Relaxed structures: Mg3SSe2

In Mg3SSe2, every S atom was replaced by O or Te. Each began in the structure of Mg3SSe2, and the atoms and the lattice relaxed within its symmetry.

Mg3SSe2 (Immm), relaxed in r2SCAN (VASP):
{"group": "Immm", "cell": {"a": 3.797, "b": 5.38, "c": 11.409}, "sites": [["Mg", "2a", 0, 0, 0], ["Mg", "4i", 0, 0, 0.3418], ["S", "2d", 0, 0.5, 0], ["Se", "4j", 0, 0.5, 0.3327]]}

Mg3SSe2 (Immm), relaxed in MS0 (VASP):
{"group": "Immm", "cell": {"a": 3.797, "b": 5.383, "c": 11.413}, "sites": [["Mg", "2a", 0, 0, 0], ["Mg", "4i", 0, 0, 0.3422], ["S", "2d", 0, 0.5, 0], ["Se", "4j", 0, 0.5, 0.3327]]}

Mg3SSe2 (Immm), relaxed in TPSS (VASP):
{"group": "Immm", "cell": {"a": 3.816, "b": 5.407, "c": 11.467}, "sites": [["Mg", "2a", 0, 0, 0], ["Mg", "4i", 0, 0, 0.3422], ["S", "2d", 0, 0.5, 0], ["Se", "4j", 0, 0.5, 0.3325]]}

Mg3SSe2 (Immm), relaxed in HSE06 (VASP):
{"group": "Immm", "cell": {"a": 3.791, "b": 5.371, "c": 11.39}, "sites": [["Mg", "2a", 0, 0, 0], ["Mg", "4i", 0, 0, 0.342], ["S", "2d", 0, 0.5, 0], ["Se", "4j", 0, 0.5, 0.3326]]}

Mg3SSe2 (Immm), relaxed in WC (SIESTA):
{"group": "Immm", "cell": {"a": 3.819, "b": 5.411, "c": 11.468}, "sites": [["Mg", "2a", 0, 0, 0], ["Mg", "4i", 0, 0, 0.3423], ["S", "2d", 0, 0.5, 0], ["Se", "4j", 0, 0.5, 0.3322]]}

Mg3OSe2 (Immm), unstable to distortion according to a learned potential, relaxed in r2SCAN (VASP):
{"group": "Immm", "cell": {"a": 3.495, "b": 5.185, "c": 10.994}, "sites": [["Mg", "2a", 0, 0, 0], ["Mg", "4i", 0, 0, 0.3706], ["O", "2d", 0, 0.5, 0], ["Se", "4j", 0, 0.5, 0.3296]]}

Mg3OSe2 (Immm), unstable to distortion according to a learned potential, relaxed in PBEsol (VASP):
{"group": "Immm", "cell": {"a": 3.483, "b": 5.167, "c": 11.003}, "sites": [["Mg", "2a", 0, 0, 0], ["Mg", "4i", 0, 0, 0.3712], ["O", "2d", 0, 0.5, 0], ["Se", "4j", 0, 0.5, 0.3281]]}

Mg3OSe2 (Immm), unstable to distortion according to a learned potential, relaxed in MS0 (VASP):
{"group": "Immm", "cell": {"a": 3.498, "b": 5.186, "c": 11.002}, "sites": [["Mg", "2a", 0, 0, 0], ["Mg", "4i", 0, 0, 0.371], ["O", "2d", 0, 0.5, 0], ["Se", "4j", 0, 0.5, 0.3296]]}

Mg3OSe2 (Immm), unstable to distortion according to a learned potential, relaxed in TPSS (VASP):
{"group": "Immm", "cell": {"a": 3.514, "b": 5.208, "c": 11.072}, "sites": [["Mg", "2a", 0, 0, 0], ["Mg", "4i", 0, 0, 0.371], ["O", "2d", 0, 0.5, 0], ["Se", "4j", 0, 0.5, 0.3287]]}

Mg3OSe2 (Immm), unstable to distortion according to a learned potential, relaxed in HSE06 (VASP):
{"group": "Immm", "cell": {"a": 3.485, "b": 5.175, "c": 11.005}, "sites": [["Mg", "2a", 0, 0, 0], ["Mg", "4i", 0, 0, 0.3713], ["O", "2d", 0, 0.5, 0], ["Se", "4j", 0, 0.5, 0.3292]]}

Mg3TeSe2 (Immm), relaxed in PBEsol (VASP):
{"group": "Immm", "cell": {"a": 3.957, "b": 5.625, "c": 11.903}, "sites": [["Mg", "2a", 0, 0, 0], ["Mg", "4i", 0, 0, 0.3189], ["Se", "4j", 0, 0.5, 0.3346], ["Te", "2d", 0, 0.5, 0]]}

Mg3TeSe2 (Immm), relaxed in MS0 (VASP):
{"group": "Immm", "cell": {"a": 3.971, "b": 5.654, "c": 11.956}, "sites": [["Mg", "2a", 0, 0, 0], ["Mg", "4i", 0, 0, 0.3188], ["Se", "4j", 0, 0.5, 0.3339], ["Te", "2d", 0, 0.5, 0]]}

Mg3TeSe2 (Immm), relaxed in TPSS (VASP):
{"group": "Immm", "cell": {"a": 3.992, "b": 5.675, "c": 12.009}, "sites": [["Mg", "2a", 0, 0, 0], ["Mg", "4i", 0, 0, 0.3188], ["Se", "4j", 0, 0.5, 0.3343], ["Te", "2d", 0, 0.5, 0]]}

Mg3TeSe2 (Immm), relaxed in WC (SIESTA):
{"group": "Immm", "cell": {"a": 3.991, "b": 5.67, "c": 11.996}, "sites": [["Mg", "2a", 0, 0, 0], ["Mg", "4i", 0, 0, 0.3195], ["Se", "4j", 0, 0.5, 0.3345], ["Te", "2d", 0, 0.5, 0]]}
